Relaxed structures: K3Sb

In K3Sb, every Sb atom was replaced by P or Bi. Each began in the structure of K3Sb, and the atoms and the lattice relaxed within its symmetry.

K3Sb (Fm-3m), relaxed in WC (Quantum ESPRESSO):
{"group": "Fm-3m", "cell": {"a": 8.364}, "sites": [["K", "4b", 0, 0, 0.5], ["K", "8c", 0.25, 0.25, 0.25], ["Sb", "4a", 0, 0, 0]]}

K3P (Fm-3m), unstable to distortion according to a learned potential, relaxed in r2SCAN (VASP):
{"group": "Fm-3m", "cell": {"a": 7.899}, "sites": [["K", "4b", 0, 0, 0.5], ["K", "8c", 0.25, 0.25, 0.25], ["P", "4a", 0, 0, 0]]}

K3P (Fm-3m), unstable to distortion according to a learned potential, relaxed in PBEsol (GPAW):
{"group": "Fm-3m", "cell": {"a": 7.844}, "sites": [["K", "4b", 0, 0, 0.5], ["K", "8c", 0.25, 0.25, 0.25], ["P", "4a", 0, 0, 0]]}

K3P (Fm-3m), unstable to distortion according to a learned potential, relaxed in WC (Quantum ESPRESSO):
{"group": "Fm-3m", "cell": {"a": 7.834}, "sites": [["K", "4b", 0, 0, 0.5], ["K", "8c", 0.25, 0.25, 0.25], ["P", "4a", 0, 0, 0]]}

K3Bi (Fm-3m), relaxed in WC (Quantum ESPRESSO):
{"group": "Fm-3m", "cell": {"a": 8.518}, "sites": [["Bi", "4a", 0, 0, 0], ["K", "4b", 0, 0, 0.5], ["K", "8c", 0.25, 0.25, 0.25]]}

K3Bi (Fm-3m), held on the lattice of K3Sb, relaxed in r2SCAN (VASP):
{"group": "Fm-3m", "cell": {"a": 8.459}, "sites": [["Bi", "4a", 0, 0, 0], ["K", "4b", 0, 0, 0.5], ["K", "8c", 0.25, 0.25, 0.25]]}

K3Bi (Fm-3m), held on the lattice of K3Sb, relaxed in PBEsol (GPAW):
{"group": "Fm-3m", "cell": {"a": 8.37}, "sites": [["Bi", "4a", 0, 0, 0], ["K", "4b", 0, 0, 0.5], ["K", "8c", 0.25, 0.25, 0.25]]}

K3Bi (Fm-3m), held on the lattice of K3Sb, relaxed in WC (Quantum ESPRESSO):
{"group": "Fm-3m", "cell": {"a": 8.359}, "sites": [["Bi", "4a", 0, 0, 0], ["K", "4b", 0, 0, 0.5], ["K", "8c", 0.25, 0.25, 0.25]]}
